Relaxed structures: W2Mo4C5Si

In W2Mo4C5Si, one Si atom in 4 was replaced by Ga, Sn or Sb. All runs used one cell of 48 atoms, in which the atoms and the lattice relaxed.

W2Mo4C5Si (P3m1), relaxed in PBEsol:
{"group": "P3m1", "cell": {"a": 2.91, "c": 17.834}, "sites": [["C", "1c", "2/3", "1/3", 0.0744], ["C", "1c", "2/3", "1/3", 0.2323], ["C", "1c", "2/3", "1/3", 0.6007], ["C", "1c", "2/3", "1/3", 0.759], ["C", "1c", "2/3", "1/3", 0.9168], ["Mo", "1b", "1/3", "2/3", 0.1525], ["Mo", "1b", "1/3", "2/3", 0.5231], ["Mo", "1b", "1/3", "2/3", 0.8383], ["Mo", "1b", "1/3", "2/3", 0.9952], ["Si", "1c", "2/3", "1/3", 0.4179], ["W", "1b", "1/3", "2/3", 0.3096], ["W", "1b", "1/3", "2/3", 0.6803]]}

W2Mo4C5Si (P3m1), relaxed in HSE06:
{"group": "P3m1", "cell": {"a": 2.911, "c": 17.787}, "sites": [["C", "1b", "1/3", "2/3", 0.0747], ["C", "1b", "1/3", "2/3", 0.2326], ["C", "1b", "1/3", "2/3", 0.6001], ["C", "1b", "1/3", "2/3", 0.7589], ["C", "1b", "1/3", "2/3", 0.9168], ["Mo", "1a", 0, 0, 0.1525], ["Mo", "1a", 0, 0, 0.5225], ["Mo", "1a", 0, 0, 0.8382], ["Mo", "1a", 0, 0, 0.9952], ["Si", "1b", "1/3", "2/3", 0.4183], ["W", "1a", 0, 0, 0.31], ["W", "1a", 0, 0, 0.6801]]}

W2Mo4C5Si (P3m1), relaxed in HSEsol:
{"group": "P3m1", "cell": {"a": 2.896, "c": 17.72}, "sites": [["C", "1c", "2/3", "1/3", 0.0832], ["C", "1c", "2/3", "1/3", 0.2411], ["C", "1c", "2/3", "1/3", 0.3999], ["C", "1c", "2/3", "1/3", 0.7675], ["C", "1c", "2/3", "1/3", 0.9253], ["Mo", "1b", "1/3", "2/3", 0.0048], ["Mo", "1b", "1/3", "2/3", 0.1617], ["Mo", "1b", "1/3", "2/3", 0.4774], ["Mo", "1b", "1/3", "2/3", 0.8475], ["Si", "1c", "2/3", "1/3", 0.5817], ["W", "1b", "1/3", "2/3", 0.3198], ["W", "1b", "1/3", "2/3", 0.6901]]}

Ga substituting for Si in W2Mo4C5Si (P3m1), 1 in 4, relaxed in r2SCAN:
{"group": "P3m1", "cell": {"a": 5.842, "c": 18.035}, "sites": [["C", "1a", 0, 0, 0.0735], ["C", "1a", 0, 0, 0.2308], ["C", "1a", 0, 0, 0.6025], ["C", "1a", 0, 0, 0.7597], ["C", "1a", 0, 0, 0.9167], ["C", "3d", 0.0002, 0.5001, 0.9167], ["C", "3d", 0.0002, 0.5001, 0.6023], ["C", "3d", 0.0003, 0.5002, 0.7595], ["C", "3d", 0.0003, 0.5002, 0.0737], ["C", "3d", 0.0006, 0.5003, 0.2312], ["Ga", "1a", 0, 0, 0.4176], ["Mo", "1b", "1/3", "2/3", 0.1513], ["Mo", "1b", "1/3", "2/3", 0.5231], ["Mo", "1b", "1/3", "2/3", 0.8387], ["Mo", "1b", "1/3", "2/3", 0.9947], ["Mo", "3d", 0.3332, 0.1666, 0.1509], ["Mo", "3d", 0.3333, 0.1666, 0.8387], ["Mo", "3d", 0.3333, 0.1666, 0.9947], ["Mo", "3d", 0.336, 0.168, 0.5265], ["Si", "3d", 0.5029, 0.0057, 0.4178], ["W", "1b", "1/3", "2/3", 0.3093], ["W", "1b", "1/3", "2/3", 0.6815], ["W", "3d", 0.3332, 0.1666, 0.6819], ["W", "3d", 0.3353, 0.1677, 0.3064]]}

Ga substituting for Si in W2Mo4C5Si (P3m1), 1 in 4, relaxed in PBEsol:
{"group": "P3m1", "cell": {"a": 5.805, "c": 17.988}, "sites": [["C", "1a", 0, 0, 0.0732], ["C", "1a", 0, 0, 0.23], ["C", "1a", 0, 0, 0.6028], ["C", "1a", 0, 0, 0.7603], ["C", "1a", 0, 0, 0.9168], ["C", "3d", 0.0002, 0.5001, 0.9168], ["C", "3d", 0.0003, 0.5001, 0.6027], ["C", "3d", 0.0003, 0.5002, 0.7601], ["C", "3d", 0.0003, 0.5002, 0.0733], ["C", "3d", 0.0006, 0.5003, 0.2303], ["Ga", "1a", 0, 0, 0.4176], ["Mo", "1b", "1/3", "2/3", 0.1509], ["Mo", "1b", "1/3", "2/3", 0.524], ["Mo", "1b", "1/3", "2/3", 0.8389], ["Mo", "1b", "1/3", "2/3", 0.9946], ["Mo", "3d", 0.3332, 0.1666, 0.1506], ["Mo", "3d", 0.3333, 0.1666, 0.8389], ["Mo", "3d", 0.3333, 0.1666, 0.9946], ["Mo", "3d", 0.336, 0.168, 0.527], ["Si", "3d", 0.5026, 0.0053, 0.4178], ["W", "1b", "1/3", "2/3", 0.3085], ["W", "1b", "1/3", "2/3", 0.6819], ["W", "3d", 0.3332, 0.1666, 0.6823], ["W", "3d", 0.3352, 0.1676, 0.3058]]}

Ga substituting for Si in W2Mo4C5Si (P3m1), 1 in 4, relaxed in HSE06:
{"group": "P3m1", "cell": {"a": 5.805, "c": 17.955}, "sites": [["C", "1a", 0, 0, 0.0733], ["C", "1a", 0, 0, 0.2301], ["C", "1a", 0, 0, 0.6025], ["C", "1a", 0, 0, 0.7604], ["C", "1a", 0, 0, 0.9168], ["C", "3d", 0, 0.5, 0.6023], ["C", "3d", 0.0002, 0.5001, 0.9168], ["C", "3d", 0.0003, 0.5001, 0.7601], ["C", "3d", 0.0003, 0.5002, 0.0735], ["C", "3d", 0.0004, 0.5002, 0.2304], ["Ga", "1a", 0, 0, 0.4176], ["Mo", "1b", "1/3", "2/3", 0.1508], ["Mo", "1b", "1/3", "2/3", 0.5235], ["Mo", "1b", "1/3", "2/3", 0.8389], ["Mo", "1b", "1/3", "2/3", 0.9946], ["Mo", "3d", 0.3331, 0.1666, 0.1505], ["Mo", "3d", 0.3333, 0.1666, 0.839], ["Mo", "3d", 0.3333, 0.1666, 0.9945], ["Mo", "3d", 0.3361, 0.1681, 0.527], ["Si", "3d", 0.5024, 0.0048, 0.4183], ["W", "1b", "1/3", "2/3", 0.3085], ["W", "1b", "1/3", "2/3", 0.6819], ["W", "3d", 0.3332, 0.1666, 0.6823], ["W", "3d", 0.3355, 0.1677, 0.3057]]}

Ga substituting for Si in W2Mo4C5Si (P3m1), 1 in 4, relaxed in HSEsol:
{"group": "P3m1", "cell": {"a": 5.776, "c": 17.88}, "sites": [["C", "1a", 0, 0, 0.0733], ["C", "1a", 0, 0, 0.2301], ["C", "1a", 0, 0, 0.6024], ["C", "1a", 0, 0, 0.7603], ["C", "1a", 0, 0, 0.9168], ["C", "3d", 0.0001, 0.5, 0.6022], ["C", "3d", 0.0002, 0.5001, 0.9168], ["C", "3d", 0.0003, 0.5001, 0.7601], ["C", "3d", 0.0003, 0.5001, 0.0735], ["C", "3d", 0.0004, 0.5002, 0.2304], ["Ga", "1a", 0, 0, 0.4176], ["Mo", "1b", "1/3", "2/3", 0.1508], ["Mo", "1b", "1/3", "2/3", 0.5236], ["Mo", "1b", "1/3", "2/3", 0.8389], ["Mo", "1b", "1/3", "2/3", 0.9946], ["Mo", "3d", 0.3332, 0.1666, 0.1506], ["Mo", "3d", 0.3333, 0.1666, 0.839], ["Mo", "3d", 0.3333, 0.1666, 0.9946], ["Mo", "3d", 0.3359, 0.1679, 0.5269], ["Si", "3d", 0.5021, 0.0042, 0.4182], ["W", "1b", "1/3", "2/3", 0.3085], ["W", "1b", "1/3", "2/3", 0.6819], ["W", "3d", 0.3332, 0.1666, 0.6822], ["W", "3d", 0.3353, 0.1676, 0.3059]]}

Sn substituting for Si in W2Mo4C5Si (P3m1), 1 in 4, relaxed in r2SCAN:
{"group": "P3m1", "cell": {"a": 5.855, "c": 18.135}, "sites": [["C", "1a", 0, 0, 0.0724], ["C", "1a", 0, 0, 0.2286], ["C", "1a", 0, 0, 0.6048], ["C", "1a", 0, 0, 0.7609], ["C", "1a", 0, 0, 0.9167], ["C", "3d", 0.0002, 0.5001, 0.9167], ["C", "3d", 0.0004, 0.5002, 0.0727], ["C", "3d", 0.0004, 0.5002, 0.7605], ["C", "3d", 0.0022, 0.5011, 0.6045], ["C", "3d", 0.003, 0.5015, 0.2291], ["Mo", "1b", "1/3", "2/3", 0.15], ["Mo", "1b", "1/3", "2/3", 0.5231], ["Mo", "1b", "1/3", "2/3", 0.8391], ["Mo", "1b", "1/3", "2/3", 0.9942], ["Mo", "3d", 0.3329, 0.1664, 0.1494], ["Mo", "3d", 0.3333, 0.1666, 0.8392], ["Mo", "3d", 0.3333, 0.1666, 0.9942], ["Mo", "3d", 0.3419, 0.1709, 0.53], ["Si", "3d", 0.5072, 0.0144, 0.4174], ["Sn", "1a", 0, 0, 0.4181], ["W", "1b", "1/3", "2/3", 0.3092], ["W", "1b", "1/3", "2/3", 0.6828], ["W", "3d", 0.3329, 0.1664, 0.6835], ["W", "3d", 0.3394, 0.1697, 0.3029]]}

Sn substituting for Si in W2Mo4C5Si (P3m1), 1 in 4, relaxed in PBEsol:
{"group": "P3m1", "cell": {"a": 5.817, "c": 18.096}, "sites": [["C", "1a", 0, 0, 0.072], ["C", "1a", 0, 0, 0.2276], ["C", "1a", 0, 0, 0.6052], ["C", "1a", 0, 0, 0.7615], ["C", "1a", 0, 0, 0.9168], ["C", "3d", 0.0002, 0.5001, 0.9168], ["C", "3d", 0.0004, 0.5002, 0.0722], ["C", "3d", 0.0004, 0.5002, 0.7612], ["C", "3d", 0.0022, 0.5011, 0.6049], ["C", "3d", 0.0029, 0.5014, 0.2281], ["Mo", "1b", "1/3", "2/3", 0.1495], ["Mo", "1b", "1/3", "2/3", 0.5245], ["Mo", "1b", "1/3", "2/3", 0.8394], ["Mo", "1b", "1/3", "2/3", 0.9941], ["Mo", "3d", 0.333, 0.1665, 0.1489], ["Mo", "3d", 0.3333, 0.1666, 0.8395], ["Mo", "3d", 0.3333, 0.1666, 0.9941], ["Mo", "3d", 0.3409, 0.1704, 0.5305], ["Si", "3d", 0.5064, 0.0128, 0.4175], ["Sn", "1a", 0, 0, 0.418], ["W", "1b", "1/3", "2/3", 0.308], ["W", "1b", "1/3", "2/3", 0.6834], ["W", "3d", 0.3329, 0.1665, 0.684], ["W", "3d", 0.3388, 0.1694, 0.3023]]}

Sn substituting for Si in W2Mo4C5Si (P3m1), 1 in 4, relaxed in HSE06:
{"group": "P3m1", "cell": {"a": 5.822, "c": 18.029}, "sites": [["C", "1a", 0, 0, 0.0724], ["C", "1a", 0, 0, 0.2283], ["C", "1a", 0, 0, 0.6044], ["C", "1a", 0, 0, 0.7613], ["C", "1a", 0, 0, 0.9168], ["C", "3d", 0.0002, 0.5001, 0.9168], ["C", "3d", 0.0003, 0.5001, 0.0726], ["C", "3d", 0.0004, 0.5002, 0.7609], ["C", "3d", 0.0018, 0.5009, 0.6041], ["C", "3d", 0.0027, 0.5014, 0.2287], ["Mo", "1b", "1/3", "2/3", 0.1498], ["Mo", "1b", "1/3", "2/3", 0.5235], ["Mo", "1b", "1/3", "2/3", 0.8393], ["Mo", "1b", "1/3", "2/3", 0.9942], ["Mo", "3d", 0.333, 0.1665, 0.1492], ["Mo", "3d", 0.3332, 0.1666, 0.8394], ["Mo", "3d", 0.3333, 0.1666, 0.9941], ["Mo", "3d", 0.3423, 0.1711, 0.5298], ["Si", "3d", 0.5055, 0.011, 0.4181], ["Sn", "1a", 0, 0, 0.4183], ["W", "1b", "1/3", "2/3", 0.3084], ["W", "1b", "1/3", "2/3", 0.6829], ["W", "3d", 0.3329, 0.1664, 0.6836], ["W", "3d", 0.3389, 0.1695, 0.3029]]}

Sn substituting for Si in W2Mo4C5Si (P3m1), 1 in 4, relaxed in HSEsol:
{"group": "P3m1", "cell": {"a": 5.792, "c": 17.954}, "sites": [["C", "1a", 0, 0, 0.0724], ["C", "1a", 0, 0, 0.2284], ["C", "1a", 0, 0, 0.6043], ["C", "1a", 0, 0, 0.7613], ["C", "1a", 0, 0, 0.9168], ["C", "3d", 0.0001, 0.5001, 0.9168], ["C", "3d", 0.0003, 0.5001, 0.0726], ["C", "3d", 0.0004, 0.5002, 0.7609], ["C", "3d", 0.0019, 0.501, 0.604], ["C", "3d", 0.0028, 0.5014, 0.2287], ["Mo", "1b", "1/3", "2/3", 0.1498], ["Mo", "1b", "1/3", "2/3", 0.5236], ["Mo", "1b", "1/3", "2/3", 0.8393], ["Mo", "1b", "1/3", "2/3", 0.9942], ["Mo", "3d", 0.333, 0.1665, 0.1493], ["Mo", "3d", 0.3333, 0.1666, 0.8394], ["Mo", "3d", 0.3333, 0.1666, 0.9942], ["Mo", "3d", 0.3419, 0.1709, 0.5297], ["Si", "3d", 0.5055, 0.011, 0.418], ["Sn", "1a", 0, 0, 0.4182], ["W", "1b", "1/3", "2/3", 0.3084], ["W", "1b", "1/3", "2/3", 0.6829], ["W", "3d", 0.3329, 0.1665, 0.6835], ["W", "3d", 0.3389, 0.1694, 0.303]]}

Sb substituting for Si in W2Mo4C5Si (P3m1), 1 in 4, relaxed in r2SCAN:
{"group": "P3m1", "cell": {"a": 5.879, "c": 17.987}, "sites": [["C", "1a", 0, 0, 0.0734], ["C", "1a", 0, 0, 0.2304], ["C", "1a", 0, 0, 0.6034], ["C", "1a", 0, 0, 0.7599], ["C", "1a", 0, 0, 0.9167], ["C", "3d", 0.0001, 0.5, 0.9167], ["C", "3d", 0.0004, 0.5002, 0.0736], ["C", "3d", 0.0004, 0.5002, 0.7596], ["C", "3d", 0.0023, 0.5011, 0.6028], ["C", "3d", 0.0028, 0.5014, 0.2307], ["Mo", "1b", "1/3", "2/3", 0.1516], ["Mo", "1b", "1/3", "2/3", 0.5209], ["Mo", "1b", "1/3", "2/3", 0.8385], ["Mo", "1b", "1/3", "2/3", 0.9948], ["Mo", "3d", 0.3329, 0.1665, 0.151], ["Mo", "3d", 0.3334, 0.1667, 0.9947], ["Mo", "3d", 0.3334, 0.1667, 0.8387], ["Mo", "3d", 0.3426, 0.1713, 0.527], ["Sb", "1a", 0, 0, 0.4183], ["Si", "3d", 0.5057, 0.0114, 0.4175], ["W", "1b", "1/3", "2/3", 0.3114], ["W", "1b", "1/3", "2/3", 0.6811], ["W", "3d", 0.3329, 0.1665, 0.6818], ["W", "3d", 0.3402, 0.1701, 0.3057]]}

Sb substituting for Si in W2Mo4C5Si (P3m1), 1 in 4, relaxed in PBEsol:
{"group": "P3m1", "cell": {"a": 5.839, "c": 17.954}, "sites": [["C", "1a", 0, 0, 0.073], ["C", "1a", 0, 0, 0.2294], ["C", "1a", 0, 0, 0.6038], ["C", "1a", 0, 0, 0.7605], ["C", "1a", 0, 0, 0.9168], ["C", "3d", 0.0001, 0.5001, 0.9168], ["C", "3d", 0.0003, 0.5002, 0.0731], ["C", "3d", 0.0004, 0.5002, 0.7603], ["C", "3d", 0.0025, 0.5012, 0.6033], ["C", "3d", 0.003, 0.5015, 0.2297], ["Mo", "1b", "1/3", "2/3", 0.151], ["Mo", "1b", "1/3", "2/3", 0.5224], ["Mo", "1b", "1/3", "2/3", 0.8389], ["Mo", "1b", "1/3", "2/3", 0.9946], ["Mo", "3d", 0.333, 0.1665, 0.1505], ["Mo", "3d", 0.3334, 0.1667, 0.9945], ["Mo", "3d", 0.3334, 0.1667, 0.839], ["Mo", "3d", 0.3416, 0.1708, 0.5278], ["Sb", "1a", 0, 0, 0.4182], ["Si", "3d", 0.5053, 0.0106, 0.4176], ["W", "1b", "1/3", "2/3", 0.3102], ["W", "1b", "1/3", "2/3", 0.6818], ["W", "3d", 0.333, 0.1665, 0.6824], ["W", "3d", 0.3395, 0.1698, 0.3049]]}

Sb substituting for Si in W2Mo4C5Si (P3m1), 1 in 4, relaxed in HSE06:
{"group": "P3m1", "cell": {"a": 5.843, "c": 17.892}, "sites": [["C", "1a", 0, 0, 0.0734], ["C", "1a", 0, 0, 0.2299], ["C", "1a", 0, 0, 0.6032], ["C", "1a", 0, 0, 0.7603], ["C", "1a", 0, 0, 0.9168], ["C", "3d", 0, 0.5, 0.9168], ["C", "3d", 0.0003, 0.5002, 0.0735], ["C", "3d", 0.0004, 0.5002, 0.76], ["C", "3d", 0.0021, 0.501, 0.6025], ["C", "3d", 0.0027, 0.5014, 0.2303], ["Mo", "1b", "1/3", "2/3", 0.1513], ["Mo", "1b", "1/3", "2/3", 0.5213], ["Mo", "1b", "1/3", "2/3", 0.8387], ["Mo", "1b", "1/3", "2/3", 0.9947], ["Mo", "3d", 0.333, 0.1665, 0.1507], ["Mo", "3d", 0.3334, 0.1667, 0.8388], ["Mo", "3d", 0.3334, 0.1667, 0.9946], ["Mo", "3d", 0.3429, 0.1714, 0.527], ["Sb", "1a", 0, 0, 0.4186], ["Si", "3d", 0.5049, 0.0098, 0.418], ["W", "1b", "1/3", "2/3", 0.3107], ["W", "1b", "1/3", "2/3", 0.6813], ["W", "3d", 0.3329, 0.1665, 0.682], ["W", "3d", 0.3397, 0.1698, 0.3055]]}

Sb substituting for Si in W2Mo4C5Si (P3m1), 1 in 4, relaxed in HSEsol:
{"group": "P3m1", "cell": {"a": 5.813, "c": 17.823}, "sites": [["C", "1a", 0, 0, 0.0734], ["C", "1a", 0, 0, 0.2299], ["C", "1a", 0, 0, 0.6032], ["C", "1a", 0, 0, 0.7604], ["C", "1a", 0, 0, 0.9168], ["C", "3d", 0.0003, 0.5002, 0.0735], ["C", "3d", 0.0004, 0.5002, 0.7601], ["C", "3d", 0.0022, 0.5011, 0.6025], ["C", "3d", 0.0028, 0.5014, 0.2302], ["C", "3d", 0.5, 0, 0.9168], ["Mo", "1b", "1/3", "2/3", 0.1513], ["Mo", "1b", "1/3", "2/3", 0.5215], ["Mo", "1b", "1/3", "2/3", 0.8387], ["Mo", "1b", "1/3", "2/3", 0.9947], ["Mo", "3d", 0.333, 0.1665, 0.1507], ["Mo", "3d", 0.3334, 0.1667, 0.8389], ["Mo", "3d", 0.3334, 0.1667, 0.9946], ["Mo", "3d", 0.3425, 0.1712, 0.5271], ["Sb", "1a", 0, 0, 0.4185], ["Si", "3d", 0.5049, 0.0098, 0.418], ["W", "1b", "1/3", "2/3", 0.3106], ["W", "1b", "1/3", "2/3", 0.6813], ["W", "3d", 0.333, 0.1665, 0.682], ["W", "3d", 0.3395, 0.1698, 0.3055]]}
